Crystal record: VTiNbS6 (R3)

This crystal was built from VHfNbS6 (R3; itself made from HfS2 by substitution) by replacing Hf by Ti.

How was it computed?
rev-vdW-DF2: plane-wave DFT (VASP), gave the structure
HSE06+D3(BJ): hybrid DFT (VASP), at the rev-vdW-DF2 geometry
r2SCAN+D3(BJ): meta-GGA DFT (GPAW), at the rev-vdW-DF2 geometry

Computing times, on virtual CPUs of a shared Intel Xeon server
Method | k-points | One run
rev-vdW-DF2 (VASP) | 7×7×7 | not given
r2SCAN+D3(BJ) (GPAW) | 7×7×7 | 7.3 min on 8 CPUs
TASK (VASP) | 7×7×7 | not given
HSE06+D3(BJ) (VASP) | 4×4×4 | not given
PBEsol+DMFT (w2dynamics) | 8×8×8 | not given
One run is the wall time to compute the 9-atom cell from scratch, at fixed geometry with those k-points, plus any analysis of its bands, orbitals and charges, which differs between methods. DMFT's k-points and times are for primitive cells, which can have fewer atoms, and one run covers its bands and all the iterations of its loop.

The formation energy's elemental references include the S8 molecule. The density of states is a broadened average over interpolated bands, and can be 20% or more from the value at the Fermi level itself. The spins were started parallel, and another order may lie lower. The k-mesh alone can make changes of about 3% in the density of states, so its trend here is hardly resolved.

Where are the atoms?
The crystal is trigonal (R3). Its primitive cell in POSCAR format:
VTiNbS6
1.0
2.8716 1.6579 5.7392
-2.8716 1.6579 5.7392
0 -3.3158 5.7392
S V Nb Ti
6 1 1 1
Direct
0.7571 0.0912 0.409
0.2373 0.9193 0.5861
0.409 0.7571 0.0912
0.9193 0.5861 0.2373
0.0912 0.409 0.7571
0.5861 0.2373 0.9193
0.0001 0.0001 0.0001
0.6666 0.6666 0.6666
0.3332 0.3332 0.3332

What does the calculation predict?
Property | rev-vdW-DF2 | HSE06+D3(BJ) | r2SCAN+D3(BJ)
Formation energy (eV/atom) | −1.217 | n/a | n/a
Spin moment per atom (μB) | 0.12 | 0.22 | 0.20
Volume per atom (Å³) | 18.22 | n/a | n/a
Density of states at E_F (states/eV per atom) | 0.56 | n/a | 0.39

It has no band gap in rev-vdW-DF2, and the states at the Fermi level are mainly V d and S p. Dynamical mean-field theory (PBEsol+DMFT in w2dynamics; U = 3 eV and J = 0.48 eV on Nb d; U = 3.7 eV and J = 0.57 eV on Ti d; U = 4.9 eV and J = 0.64 eV on V d; a static U of 3 eV on S p) describes the paramagnet at 600 K. Such results depend on U and J, and some true Mott insulators stay metals. The paramagnet is a metal whose quasiparticles are damped, so its mass enhancement is rough. It has a mass enhancement of 1.7 and unscreened d moments of up to 1.0 μB.